Relaxed structures: Al2O3

Biaxial strain was applied to Al2O3 in the (001) plane. Positive strain is tensile. The atoms and the rest of the lattice relaxed, so that the only stress is the imposed one.

Al2O3 (C2/m), -1.6% biaxial strain in the (001) plane, relaxed in PBEsol (Quantum ESPRESSO):
{"group": "C2/m", "cell": {"a": 11.638, "b": 2.876, "c": 5.695, "beta": 104.02}, "sites": [["Al", "4i", 0.0949, 0, 0.8008], ["Al", "4i", 0.1577, 0.5, 0.3191], ["O", "4i", 0.0063, 0.5, 0.7473], ["O", "4i", 0.1658, 0, 0.1121], ["O", "4i", 0.1719, 0, 0.5624]]}

Al2O3 (C2/m), -1.6% biaxial strain in the (001) plane, relaxed in PBE (CP2K):
{"group": "C2/m", "cell": {"a": 11.704, "b": 2.893, "c": 5.712, "beta": 103.95}, "sites": [["Al", "4i", 0.094, 0, 0.8001], ["Al", "4i", 0.1574, 0.5, 0.3184], ["O", "4i", 0.0067, 0.5, 0.7465], ["O", "4i", 0.1643, 0, 0.1111], ["O", "4i", 0.1722, 0, 0.5637]]}

Al2O3 (C2/m), -0.8% biaxial strain in the (001) plane, relaxed in PBEsol (Quantum ESPRESSO):
{"group": "C2/m", "cell": {"a": 11.733, "b": 2.899, "c": 5.665, "beta": 104.0}, "sites": [["Al", "4i", 0.0926, 0, 0.7984], ["Al", "4i", 0.158, 0.5, 0.3181], ["O", "4i", 0.0054, 0.5, 0.745], ["O", "4i", 0.1636, 0, 0.1107], ["O", "4i", 0.1726, 0, 0.5642]]}

Al2O3 (C2/m), -0.8% biaxial strain in the (001) plane, relaxed in PBE (CP2K):
{"group": "C2/m", "cell": {"a": 11.799, "b": 2.917, "c": 5.688, "beta": 103.97}, "sites": [["Al", "4i", 0.0921, 0, 0.798], ["Al", "4i", 0.1576, 0.5, 0.3175], ["O", "4i", 0.006, 0.5, 0.7445], ["O", "4i", 0.1624, 0, 0.11], ["O", "4i", 0.1729, 0, 0.5653]]}

Al2O3 (C2/m), +0.8% biaxial strain in the (001) plane, relaxed in PBEsol (Quantum ESPRESSO):
{"group": "C2/m", "cell": {"a": 11.922, "b": 2.946, "c": 5.619, "beta": 104.13}, "sites": [["Al", "4i", 0.0893, 0, 0.7944], ["Al", "4i", 0.1581, 0.5, 0.3168], ["O", "4i", 0.0044, 0.5, 0.7418], ["O", "4i", 0.1601, 0, 0.1091], ["O", "4i", 0.1738, 0, 0.5674]]}

Al2O3 (C2/m), +0.8% biaxial strain in the (001) plane, relaxed in PBE (CP2K):
{"group": "C2/m", "cell": {"a": 11.99, "b": 2.964, "c": 5.647, "beta": 104.1}, "sites": [["Al", "4i", 0.0891, 0, 0.7945], ["Al", "4i", 0.1577, 0.5, 0.3161], ["O", "4i", 0.0052, 0.5, 0.742], ["O", "4i", 0.1592, 0, 0.1086], ["O", "4i", 0.1739, 0, 0.5681]]}

Al2O3 (C2/m), +1.6% biaxial strain in the (001) plane, relaxed in PBEsol (Quantum ESPRESSO):
{"group": "C2/m", "cell": {"a": 12.017, "b": 2.97, "c": 5.599, "beta": 104.23}, "sites": [["Al", "4i", 0.088, 0, 0.7928], ["Al", "4i", 0.158, 0.5, 0.3163], ["O", "4i", 0.0041, 0.5, 0.7408], ["O", "4i", 0.1586, 0, 0.1087], ["O", "4i", 0.1743, 0, 0.5688]]}

Al2O3 (C2/m), +1.6% biaxial strain in the (001) plane, relaxed in PBE (CP2K):
{"group": "C2/m", "cell": {"a": 12.085, "b": 2.987, "c": 5.631, "beta": 104.21}, "sites": [["Al", "4i", 0.088, 0, 0.793], ["Al", "4i", 0.1576, 0.5, 0.3157], ["O", "4i", 0.005, 0.5, 0.7411], ["O", "4i", 0.1577, 0, 0.1084], ["O", "4i", 0.1743, 0, 0.5694]]}

Al2O3 (C2/m), +1.6% biaxial strain in the (001) plane, other dimensions held, relaxed in PBEsol (Quantum ESPRESSO):
{"group": "C2/m", "cell": {"a": 12.017, "b": 2.97, "c": 5.646, "beta": 104.27}, "sites": [["Al", "4i", 0.0887, 0, 0.7939], ["Al", "4i", 0.1577, 0.5, 0.3167], ["O", "4i", 0.0047, 0.5, 0.741], ["O", "4i", 0.1583, 0, 0.1093], ["O", "4i", 0.1742, 0, 0.5688]]}

Al2O3 (C2/m), +1.6% biaxial strain in the (001) plane, other dimensions held, relaxed in PBE (CP2K):
{"group": "C2/m", "cell": {"a": 12.085, "b": 2.987, "c": 5.672, "beta": 104.24}, "sites": [["Al", "4i", 0.0886, 0, 0.7939], ["Al", "4i", 0.1573, 0.5, 0.316], ["O", "4i", 0.0055, 0.5, 0.7413], ["O", "4i", 0.1575, 0, 0.1089], ["O", "4i", 0.1743, 0, 0.5694]]}
